Relaxed structures: GaAl3As4

Films of GaAl3As4 with (010) faces were cut to different thicknesses. Each has the bulk's composition, and bare surfaces. Indices refer to the conventional cell of the ordered crystal (Cm). On the hexagonal axes of the simpler crystal in which Al and Ga aren't told apart, (010) is of the type {11-20}. The in-plane lattice was held at the bulk's, and all atoms relaxed.

GaAl3As4 (Cm), relaxed in LDA (VASP):
{"group": "Cm", "cell": {"a": 14.784, "b": 3.977, "c": 6.883, "beta": 117.73}, "sites": [["Al", "2a", 0.0006, 0.5, 0.8335], ["Al", "2a", 0.2506, 0.5, 0.4179], ["Al", "2a", 0.4998, 0.5, 0.3335], ["As", "2a", 0.1872, 0, 0.5209], ["As", "2a", 0.188, 0.5, 0.0208], ["As", "2a", 0.4374, 0, 0.1037], ["As", "2a", 0.4376, 0.5, 0.6048], ["Ga", "2a", 0.2508, 0, 0.917]]}

The (010) surface of GaAl3As4 (Cm), 4.0 Å film, relaxed in LDA (VASP):
16
Lattice="13.0866 0 0 -0.0023 6.8831 0 0 0 14.9885" pbc="T T F"
As 5.596 5.807 6.242
As 2.315 1.097 6.301
As 8.898 1.08 6.281
As 12.149 5.799 6.299
Al 6.678 0.847 7.178
Al 0.114 0.856 7.236
Al 3.4 6.031 7.185
Ga 9.941 6.016 7.186
Ga 3.399 2.575 7.802
Al 9.944 2.589 7.803
Al 0.134 4.288 7.81
Al 6.656 4.298 7.753
As 5.607 2.357 8.689
As 12.141 2.365 8.747
As 2.353 4.521 8.708
As 8.858 4.539 8.687

The (010) surface of GaAl3As4 (Cm), 6.0 Å film, relaxed in LDA (VASP):
24
Lattice="13.0866 0 0 -0.0023 6.8831 0 0 0 16.977" pbc="T T F"
As 2.429 1.313 6.288
As 8.979 1.28 6.288
As 5.698 5.587 6.283
As 12.23 5.586 6.291
Al 0.159 0.793 6.893
Al 6.701 0.791 6.896
Al 3.434 6.101 6.893
Ga 9.974 6.083 6.899
Ga 3.128 2.186 8.488
Al 9.666 2.182 8.488
As 5.62 2.32 8.488
As 12.168 2.316 8.488
As 2.356 4.569 8.488
As 8.888 4.56 8.488
Al 6.384 4.704 8.488
Al 12.939 4.692 8.488
Al 0.159 0.793 10.084
Al 6.701 0.791 10.081
Al 3.434 6.101 10.084
Ga 9.974 6.083 10.077
As 2.429 1.313 10.689
As 8.979 1.28 10.689
As 5.698 5.587 10.694
As 12.23 5.586 10.686

The (010) surface of GaAl3As4 (Cm), 8.0 Å film, relaxed in LDA (VASP):
32
Lattice="13.0866 0 0 -0.0023 6.8831 0 0 0 18.9655" pbc="T T F"
As 8.987 1.244 6.278
As 2.441 1.274 6.305
As 5.708 5.625 6.263
As 12.242 5.631 6.284
Al 0.206 0.771 7.02
Al 6.745 0.766 7.003
Al 3.484 6.119 7.01
Ga 10.012 6.099 6.991
Ga 3.185 2.247 8.411
Al 9.714 2.237 8.387
Al 6.437 4.647 8.375
Al 12.985 4.638 8.386
As 5.65 2.314 8.512
As 12.186 2.313 8.521
As 2.375 4.57 8.509
As 8.915 4.571 8.5
As 5.641 5.754 10.444
As 2.372 1.129 10.466
As 8.919 1.129 10.457
As 12.192 5.755 10.453
Al 6.443 1.196 10.58
Al 12.982 1.206 10.591
Al 3.169 5.678 10.579
Ga 9.727 5.689 10.554
Al 6.748 4.212 11.946
Ga 3.47 2.657 11.974
Al 10.028 2.678 11.955
Al 0.2 4.208 11.962
As 5.699 2.19 12.682
As 12.252 2.183 12.702
As 2.442 4.685 12.687
As 8.984 4.715 12.661

The (010) surface of GaAl3As4 (Cm), 9.9 Å film, relaxed in LDA (VASP):
40
Lattice="13.0866 0 0 -0.0023 6.8831 0 0 0 20.9539" pbc="T T F"
As 2.464 1.282 6.311
As 9.009 1.255 6.299
As 5.733 5.611 6.289
As 12.257 5.616 6.302
Al 0.226 0.764 6.992
Al 6.764 0.764 6.989
Al 3.504 6.122 6.991
Ga 10.03 6.106 6.989
Ga 3.197 2.243 8.43
Al 9.732 2.235 8.417
Al 13 4.639 8.416
Al 6.457 4.65 8.415
As 5.656 2.327 8.47
As 12.198 2.321 8.469
As 2.385 4.56 8.466
As 8.928 4.562 8.482
As 2.393 1.159 10.477
Al 6.469 1.167 10.477
As 8.937 1.152 10.477
Al 13.009 1.172 10.477
Al 3.197 5.716 10.477
As 5.662 5.73 10.477
Ga 9.756 5.724 10.477
As 12.213 5.728 10.477
Ga 3.197 2.243 12.523
Al 9.732 2.235 12.536
As 5.656 2.327 12.484
As 12.198 2.321 12.485
As 2.385 4.56 12.487
As 8.928 4.562 12.472
Al 13 4.639 12.538
Al 6.457 4.65 12.539
Al 0.226 0.764 13.962
Al 6.764 0.764 13.965
Al 3.504 6.122 13.963
Ga 10.03 6.106 13.965
As 2.464 1.282 14.643
As 9.009 1.255 14.655
As 5.733 5.611 14.665
As 12.257 5.616 14.652
